Relaxed structures: InAl2N3

One point defect at a time was put into InAl2N3: N vacancy (site 3 of 6); Al vacancy (site 3 of 4); Al vacancy (site 4 of 4). The perfect cell has 36 atoms. Its lattice was held, and the atoms relaxed.

A neutral N vacancy (site 3 of 6) in InAl2N3 (P3m1), 36-atom cell, spin-polarized, relaxed in PBEsol (Quantum ESPRESSO):
{"group": "P31m", "cell": {"a": 5.618, "c": 15.894}, "sites": [["Al", "1a", 0, 0, 0.1468], ["Al", "1a", 0, 0, 0.8394], ["Al", "2b", "1/3", "2/3", 0.1474], ["Al", "2b", "1/3", "2/3", 0.8397], ["Al", "3c", 0, 0.3334, 0.9934], ["Al", "3c", 0, 0.3342, 0.686], ["In", "1a", 0, 0, 0.5128], ["In", "2b", "1/3", "2/3", 0.5095], ["In", "3c", 0, 0.3015, 0.3197], ["N", "1a", 0, 0, 0.0276], ["N", "1a", 0, 0, 0.7199], ["N", "2b", "1/3", "2/3", 0.0278], ["N", "2b", "1/3", "2/3", 0.3718], ["N", "2b", "1/3", "2/3", 0.7205], ["N", "3c", 0, 0.3332, 0.8741], ["N", "3c", 0, 0.3345, 0.1806], ["N", "3c", 0, 0.337, 0.5675]]}

A neutral Al vacancy (site 4 of 4) in InAl2N3 (P3m1), 36-atom cell, spin-polarized, relaxed in PBEsol (Quantum ESPRESSO):
{"group": "P31m", "cell": {"a": 5.618, "c": 15.894}, "sites": [["Al", "1a", 0, 0, 0.6877], ["Al", "2b", "1/3", "2/3", 0.6857], ["Al", "2b", "1/3", "2/3", 0.9893], ["Al", "3c", 0, 0.6627, 0.1473], ["Al", "3c", 0, 0.6638, 0.8386], ["In", "1a", 0, 0, 0.3161], ["In", "2b", "1/3", "2/3", 0.321], ["In", "3c", 0, 0.6685, 0.511], ["N", "1a", 0, 0, 0.179], ["N", "1a", 0, 0, 0.5688], ["N", "1a", 0, 0, 0.8585], ["N", "2b", "1/3", "2/3", 0.1865], ["N", "2b", "1/3", "2/3", 0.567], ["N", "2b", "1/3", "2/3", 0.8707], ["N", "3c", 0, 0.6041, 0.0324], ["N", "3c", 0, 0.665, 0.7185], ["N", "3c", 0, 0.6706, 0.3777]]}
